Relaxed structures: ZrTiO4

Films of ZrTiO4 with (010) faces were cut to different thicknesses. Each has the bulk's composition, and bare surfaces. Indices refer to the conventional cell of the ordered crystal (Pc). The in-plane lattice was held at the bulk's, and all atoms relaxed.

The (010) surface of ZrTiO4 (Pc), 5.0 Å film, relaxed in PBE (Quantum ESPRESSO):
12
Lattice="5.4134 0.0003 0 -0.5511 4.9669 0 0 0 17.5337" pbc="T T F"
O 2.723 0.127 6.667
O 5.122 2.356 6.667
Ti 3.922 1.242 7.498
Zr 0.94 3.725 7.641
O 2.641 2.552 8.195
O 4.653 4.898 8.194
O -0.066 2.552 9.339
O 1.946 4.898 9.339
Zr 3.647 3.725 9.893
Ti 1.216 1.242 10.036
O 0.016 0.127 10.867
O 2.415 2.356 10.867

The (010) surface of ZrTiO4 (Pc), 10.0 Å film, relaxed in PBE (Quantum ESPRESSO):
24
Lattice="5.4134 0.0003 0 -0.5511 4.9669 0 0 0 22.5345" pbc="T T F"
O 3.109 0.138 6.553
O -0.02 2.303 6.57
Ti 4.071 1.348 7.488
Zr 1.282 3.633 7.48
O 2.893 2.709 8.212
O 1.742 0.216 8.766
O 4.569 0.287 8.957
O 0.092 2.732 9.09
Ti 0.798 1.135 9.958
Zr 3.786 3.487 10.159
O 2.116 2.189 10.96
O -0.127 4.658 11.137
O 2.58 4.658 11.398
O 4.823 2.189 11.575
Zr 1.079 3.487 12.376
Ti 3.504 1.135 12.576
O 2.799 2.732 13.444
O 1.862 0.287 13.578
O 4.449 0.216 13.768
O 0.187 2.709 14.322
Ti 1.364 1.348 15.046
Zr 3.989 3.633 15.055
O 0.403 0.138 15.981
O 2.687 2.303 15.964

The (010) surface of ZrTiO4 (Pc), 15.0 Å film, relaxed in PBE (Quantum ESPRESSO):
36
Lattice="5.4134 0.0003 0 -0.5511 4.9669 0 0 0 27.5353" pbc="T T F"
O 3.124 0.183 6.563
O 0.007 2.336 6.558
Ti 4.105 1.389 7.489
Zr 1.305 3.672 7.48
O 2.909 2.736 8.204
O 1.795 0.222 8.811
O 4.612 0.299 8.944
O 0.094 2.748 9.067
Ti 0.808 1.161 9.958
Zr 3.799 3.513 10.156
O 2.124 2.247 10.932
O -0.08 4.662 11.14
O 4.825 2.156 11.504
O 2.696 4.698 11.493
Zr 1.098 3.485 12.351
Ti 3.624 1.155 12.67
O 1.885 0.333 13.547
O 2.872 2.743 13.471
O 4.592 0.333 13.988
O 0.165 2.742 14.065
Ti 0.918 1.155 14.865
Zr 3.805 3.485 15.184
O 2.119 2.156 16.031
O -0.01 4.698 16.042
O 2.627 4.662 16.395
O 4.831 2.247 16.603
Zr 1.092 3.513 17.38
Ti 3.515 1.161 17.577
O 2.801 2.748 18.468
O 1.905 0.299 18.592
O 4.502 0.222 18.724
O 0.202 2.736 19.331
Ti 1.398 1.389 20.046
Zr 4.012 3.673 20.056
O 0.418 0.183 20.972
O 2.714 2.336 20.977
